Computed properties of Mg2AuIn (P4/mmm)

This crystal was derived from Mg2AuAg (P4/mmm) by replacing Ag by In.

Method
We optimised the atoms and lattice with plane-wave r2SCAN in our DFT code, keeping the symmetry. For comparison we relaxed it with PBEsol (our DFT code).

Computing times, on virtual CPUs of a shared AMD EPYC server
Method | k-points | One run
r2SCAN (our DFT code) | 8×8×11 | 29 s on 1 CPU
PBEsol (our DFT code) | 8×8×11 | 21 s on 1 CPU
mBEEF (VASP) | 8×8×11 | not given
r2SCAN+rVV10 (VASP) | 8×8×11 | not given
HSE06 (our DFT code) | 7×7×9 | 34 s on 4 CPUs
HISS+SOC (our DFT code) | 7×7×9 | 83 s on 12 CPUs
One run is the wall time to compute the 4-atom cell from scratch, at fixed geometry with those k-points, plus any analysis of its bands, orbitals and charges, which differs between methods.

A machine-learned potential finds that this structure, once disturbed, distorts and gains at least 15 meV per atom. The plasma energy is the unscreened one, from the bands' slopes on the Fermi surface, which was sampled on a fine grid of its own, and not on the k-mesh. It is not the plasmon's energy, which is shifted by transitions between bands. Among metals that have been measured, Drude fits to optical data mostly come within 10% of such values for simple and noble metals. They are up to about 40% lower for transition metals and their compounds, and lower still for strongly correlated ones. The mean over directions is a root mean square. Spin-orbit coupling can matter with Au: in tests on metals with 5d elements, it lowered the plasma energy by 5% typically and 17% at most. The product ρλ of resistivity and mean free path follows from the Fermi surface alone, which was sampled on a fine grid of its own, and not on the k-mesh. It assumes one mean free path λ for all electrons, and gives neither ρ nor λ by itself. The smaller it is, the less resistivity a thin film's or wire's surfaces add. As a guide to real films it is rough: among metals that have been measured, fits to resistivity against thickness match it for some, and are larger for most, at times tenfold. The mean over directions is a harmonic one. Spin-orbit coupling can matter with Au: in tests on W and Pt, it raised ρλ by 10 to 25%.

Structure
The crystal is tetragonal (P4/mmm). Its primitive cell in extended XYZ format, in Å:
4
Lattice="4.4987 0 0 0 4.4987 0 0 0 3.8742" pbc="T T T"
Mg 0 2.249 1.937
Mg 2.249 0 1.937
In 0 0 0
Au 2.249 2.249 0

Properties
Property | Method and value
Formation energy (eV/atom) | r2SCAN gives −0.334, PBEsol gives −0.324
Volume per atom (Å³) | r2SCAN gives 19.60, PBEsol gives 19.37
Drude plasma energy (mean over directions), in eV | r2SCAN gives 8.80, PBEsol gives 8.79
Resistivity times mean free path, ρλ (mean over directions), in 10⁻¹⁶ Ω m² | r2SCAN gives 8.78, PBEsol gives 8.47

It has no band gap in r2SCAN. It has none in HSE06 or HISS+SOC either.

Stability
At 0 K, PBEsol finds no imaginary vibration at the zone centre, though the machine-learned potential PET-OMAD-S finds a vibration that is very soft or unstable.